Relaxed structures: InTe2

The crystal structure of InTe2 was changed from Cmcm to pyrite, trigonal prismatic (2H) or octahedral (1T). The composition was held, and the atoms and the lattice relaxed within each structure's symmetry.

InTe2 (Cmcm), relaxed in rVV10 (our DFT code):
{"group": "Cmcm", "cell": {"a": 4.437, "b": 13.735, "c": 6.314}, "sites": [["In", "4c", 0, 0.1643, 0.75], ["Te", "4c", 0, 0.185, 0.25], ["Te", "4c", 0, 0.4918, 0.25]]}

InTe2 (Cmcm), relaxed in r2SCAN+D3(BJ) (GPAW) (doubtful: it relaxed to a cell whose proportions differ from the given one's by over 8%):
{"group": "Cmcm", "cell": {"a": 4.264, "b": 14.671, "c": 5.893}, "sites": [["In", "4c", 0, 0.1642, 0.75], ["Te", "4c", 0, 0.1952, 0.25], ["Te", "4c", 0, 0.4814, 0.25]]}

InTe2 (Cmcm), relaxed in HSE06+D3(BJ) (our DFT code):
{"group": "Cmcm", "cell": {"a": 4.243, "b": 13.446, "c": 6.014}, "sites": [["In", "4c", 0, 0.1617, 0.75], ["Te", "4c", 0, 0.1892, 0.25], ["Te", "4c", 0, 0.4907, 0.25]]}

InTe2 (Pa-3), unstable to distortion according to a learned potential, relaxed in rVV10 (our DFT code):
{"group": "Pa-3", "cell": {"a": 7.57}, "sites": [["In", "4a", 0, 0, 0], ["Te", "8c", 0.1063, 0.6063, 0.8937]]}

InTe2 (Pa-3), unstable to distortion according to a learned potential, relaxed in r2SCAN+D3(BJ) (GPAW):
{"group": "Pa-3", "cell": {"a": 7.397}, "sites": [["In", "4a", 0, 0, 0], ["Te", "8c", 0.1068, 0.6068, 0.8932]]}

InTe2 (Pa-3), unstable to distortion according to a learned potential, relaxed in HSE06+D3(BJ) (our DFT code):
{"group": "Pa-3", "cell": {"a": 7.287}, "sites": [["In", "4a", 0, 0, 0], ["Te", "8c", 0.1078, 0.6078, 0.8922]]}

InTe2 (P63/mmc), unstable to distortion according to a learned potential, relaxed in rVV10 (our DFT code):
{"group": "P6_3/mmc", "cell": {"a": 4.232, "c": 12.5}, "sites": [["In", "2c", "1/3", "2/3", 0.25], ["Te", "4f", "1/3", "2/3", 0.6005]]}

InTe2 (P63/mmc), unstable to distortion according to a learned potential, relaxed in r2SCAN+D3(BJ) (GPAW):
{"group": "P6_3/mmc", "cell": {"a": 4.128, "c": 12.269}, "sites": [["In", "2c", "1/3", "2/3", 0.25], ["Te", "4f", "1/3", "2/3", 0.6033]]}

InTe2 (P63/mmc), unstable to distortion according to a learned potential, relaxed in HSE06+D3(BJ) (our DFT code):
{"group": "P6_3/mmc", "cell": {"a": 4.048, "c": 12.067}, "sites": [["In", "2c", "1/3", "2/3", 0.25], ["Te", "4f", "1/3", "2/3", 0.6013]]}

InTe2 (P-3m1), relaxed in rVV10 (our DFT code):
{"group": "P-3m1", "cell": {"a": 4.44, "c": 5.614}, "sites": [["In", "1a", 0, 0, 0], ["Te", "2d", "1/3", "2/3", 0.2978]]}

InTe2 (P-3m1), relaxed in r2SCAN+D3(BJ) (GPAW):
{"group": "P-3m1", "cell": {"a": 4.313, "c": 5.544}, "sites": [["In", "1a", 0, 0, 0], ["Te", "2d", "1/3", "2/3", 0.2942]]}

InTe2 (P-3m1), relaxed in HSE06+D3(BJ) (our DFT code):
{"group": "P-3m1", "cell": {"a": 4.257, "c": 5.418}, "sites": [["In", "1a", 0, 0, 0], ["Te", "2d", "1/3", "2/3", 0.2985]]}
